Crystal record: FeAsP (P2/m)

This crystal was derived from RuAsP (P2/m) by replacing Ru by Fe.

Method
VASP relaxed the cell in HSE06, with PBE PAW potentials (P, Fe, As), a 450 eV cutoff, Gaussian smearing of 0.02 eV, 25% exact exchange screened at 0.2 1/Å, and energies, forces and stresses corrected to twice the k-points along each axis by r2SCAN's change. That geometry also served for RPA@r2SCAN (VASP). A copy was also relaxed with r2SCAN (VASP).

Computing times, on virtual CPUs of a shared Intel Xeon server
Method | k-points | One run
HSE06 (VASP) | 3×6×3 | 12 min on 6 CPUs
r2SCAN (VASP) | 5×9×4 | 95 s on 1 CPU
SCAN+rVV10 (VASP) | 5×9×4 | 1.7 min on 1 CPU
mBJ (VASP) | 5×9×4 | 4.6 min on 1 CPU
B1WC (VASP) | 3×5×3 | 5.3 min on 4 CPUs
RPA@r2SCAN (VASP) | n/a | 59 min on 16 CPUs
One run is the wall time to compute the 6-atom cell from scratch, at fixed geometry with those k-points, plus any analysis of its bands, orbitals and charges, which differs between methods. Semilocal runs correct the energies, forces and stresses of HSE06 (VASP) for a coarse k-mesh, and a single run's time leaves them out. The RPA's time for a cell covers about twenty starts of its program, on the primitive cell and several k-meshes, which count as one run.

The properties listed below are for a state with no moment on Fe. The formation energy's elemental references include orthorhombic P. The RPA's numerical error is about 5 meV per atom in a crystal with a clear gap and 15 in one without, or at times three times that, so it doesn't resolve smaller differences. Its formation energies count from magnetic elements whose own energies can be 0.1 to 0.2 eV per atom off. The HSE06 k-mesh is coarse, which can put its gap about 0.05 eV off.

Structure
The crystal is monoclinic (P2/m). Its primitive cell in extended XYZ format, in Å:
6
Lattice="5.0516 0 0.0292 0 2.7639 0 -0.1611 0 5.8041" pbc="T T T"
P 1.638 1.382 0.752
P 3.252 1.382 5.081
As 0.796 0 3.708
As 4.095 0 2.126
Fe 0 0 0
Fe 2.445 1.382 2.917

Properties
Band gap (eV): HSE06 gives 1.15, r2SCAN gives 0.41
Formation energy (eV/atom): HSE06 gives −0.108, r2SCAN gives −0.247, RPA@r2SCAN gives −0.331
Volume per atom (Å³): HSE06 gives 13.51, r2SCAN gives 13.78
Harmonic-mean electron mass (m_e): r2SCAN gives 1.263

In HSE06 the gap is indirect. PBEsol in the program VASP disagrees on the formation energy, giving −0.471 eV/atom.

Stability
At 0 K, PBEsol in the program VASP finds no imaginary vibration at the zone centre, though the machine-learned potential SevenNet-l3i5 finds it unstable, with imaginary vibration in a supercell of 24 atoms (down to 31i cm⁻¹).